Relaxed structures: Ge3Si5

The amount of Bi in Ge3Si5 was varied, by putting it in place of one Ge atom (site 3 of 3) in cells of 32 and 16 atoms. In each cell the atoms and the lattice relaxed.

Ge3Si5 (Cm), relaxed in PBE (GPAW):
{"group": "Cm", "cell": {"a": 13.069, "b": 3.946, "c": 6.829, "beta": 100.05}, "sites": [["Ge", "2a", 0.0617, 0, 0.6874], ["Ge", "2a", 0.066, 0.5, 0.1885], ["Ge", "2a", 0.3726, 0, 0.1241], ["Si", "2a", 0.127, 0.5, 0.8739], ["Si", "2a", 0.128, 0, 0.3776], ["Si", "2a", 0.3107, 0.5, 0.9318], ["Si", "2a", 0.3118, 0, 0.4425], ["Si", "2a", 0.3723, 0.5, 0.6241]]}

Ge3Si5 (Cm), relaxed in RPBE (SIESTA):
{"group": "Cm", "cell": {"a": 13.203, "b": 3.984, "c": 6.895, "beta": 100.04}, "sites": [["Ge", "2a", 0.128, 0.5, 0.8761], ["Ge", "2a", 0.4332, 0, 0.8112], ["Ge", "2a", 0.4386, 0.5, 0.3126], ["Si", "2a", 0.1282, 0, 0.376], ["Si", "2a", 0.1883, 0.5, 0.5565], ["Si", "2a", 0.1898, 0, 0.0695], ["Si", "2a", 0.3713, 0.5, 0.6217], ["Si", "2a", 0.3726, 0, 0.1263]]}

Bi substituting for Ge (site 3 of 3) in Ge3Si5 (Cm), 8.33% Bi, relaxed in PBE (GPAW):
32
Lattice="-5.4042 -1.9728 -6.7744 -6.605 5.9485 -0.009 7.7843 1.9692 -6.756" pbc="T T T"
Si 0.568 1.946 -12.683
Ge 1.209 0.014 -11.365
Si -2.986 1.974 -11.003
Si -2.978 5.933 -10.993
Si -2.385 0.011 -9.764
Si 4.15 1.987 -9.775
Si -2.438 3.945 -9.774
Si -0.118 3.782 -9.448
Si -0.058 -0.007 -9.3
Ge 0.54 1.952 -8.028
Ge -6.06 3.969 -8.048
Bi 0.556 5.94 -8.035
Ge -3.578 0.008 -7.624
Ge 3.012 1.978 -7.602
Ge -3.592 3.96 -7.607
Si -3.003 1.981 -6.309
Si 3.644 3.92 -6.271
Si -9.56 4.015 -6.296
Si -3.044 5.943 -6.293
Si -0.667 1.992 -5.931
Si -7.236 3.986 -5.925
Si -0.764 5.935 -5.716
Ge 0.016 0.026 -4.688
Ge -6.594 1.983 -4.716
Ge 0.002 3.92 -4.624
Si -4.191 1.993 -4.242
Si -4.189 5.96 -4.213
Si -3.545 3.967 -3.04
Si -1.315 0.176 -2.684
Si -1.235 3.966 -2.547
Ge -0.644 2.006 -1.269
Ge -4.514 3.966 -0.806

Bi substituting for Ge (site 3 of 3) in Ge3Si5 (Cm), 8.33% Bi, relaxed in RPBE (SIESTA):
32
Lattice="-5.4611 -1.9973 -6.8317 -6.6859 6.0134 0.0027 7.8843 1.9825 -6.8243" pbc="T T T"
Si 0.582 1.96 -12.795
Ge 1.234 0.005 -11.47
Si -3.003 1.987 -11.102
Si -2.998 5.986 -11.089
Si -2.397 0.003 -9.86
Si 4.214 1.997 -9.875
Si -2.451 3.977 -9.87
Si -0.12 3.821 -9.534
Si -0.057 -0.01 -9.388
Ge 0.542 1.969 -8.099
Ge -6.137 4.008 -8.112
Bi 0.564 5.997 -8.096
Ge -3.604 0.001 -7.69
Ge 3.062 1.992 -7.674
Ge -3.622 3.996 -7.672
Si -3.027 1.997 -6.356
Si 3.703 3.956 -6.323
Si -9.659 4.05 -6.334
Si -3.073 6 -6.333
Si -0.676 2.01 -5.978
Si -7.322 4.027 -5.965
Si -0.784 5.995 -5.756
Ge 0.019 0.022 -4.723
Ge -6.668 2.003 -4.746
Ge 0.005 3.959 -4.659
Si -4.23 2.01 -4.275
Si -4.23 6.02 -4.243
Si -3.578 4.008 -3.069
Si -1.341 0.175 -2.707
Si -1.258 4.009 -2.57
Ge -0.661 2.027 -1.281
Ge -4.553 4.008 -0.809

Bi substituting for Ge (site 3 of 3) in Ge3Si5 (Cm), 16.7% Bi, relaxed in PBE (GPAW):
16
Lattice="-6.6305 -2.0038 0.0037 1.2097 4.0065 -6.8338 1.204 -3.9899 -6.825" pbc="T T T"
Ge 1.232 -0.007 -11.534
Si -2.966 -1.988 -11.089
Si -2.433 0.025 -9.873
Si -0.102 0.185 -9.529
Bi 0.568 -1.979 -8.111
Ge 0.558 2.011 -8.098
Ge -3.578 0.003 -7.68
Ge -3.332 -3.998 -7.625
Si -3.015 -1.965 -6.318
Si -2.973 1.967 -6.335
Si -0.637 1.994 -5.967
Si -0.732 -1.987 -5.777
Ge 0.022 0.025 -4.701
Si -4.214 -2.003 -4.261
Si -3.604 -0.014 -3.071
Si -1.29 -0.161 -2.696

Bi substituting for Ge (site 3 of 3) in Ge3Si5 (Cm), 16.7% Bi, relaxed in RPBE (SIESTA):
16
Lattice="-6.7106 -2.0162 -0.0007 1.2167 4.0412 -6.9057 1.2179 -4.0275 -6.8974" pbc="T T T"
Ge 1.241 -0.005 -11.658
Si -3.001 -2.008 -11.21
Si -2.464 0.026 -9.987
Si -0.121 0.189 -9.64
Bi 0.565 -1.991 -8.196
Ge 0.546 2.033 -8.191
Ge -3.619 -0.001 -7.762
Ge -3.369 -4.037 -7.707
Si -3.047 -1.986 -6.374
Si -3.008 1.983 -6.396
Si -0.658 2.011 -6.032
Si -0.752 -2.003 -5.837
Ge 0.021 0.026 -4.748
Si -4.262 -2.019 -4.308
Si -3.644 -0.014 -3.111
Si -1.317 -0.153 -2.729
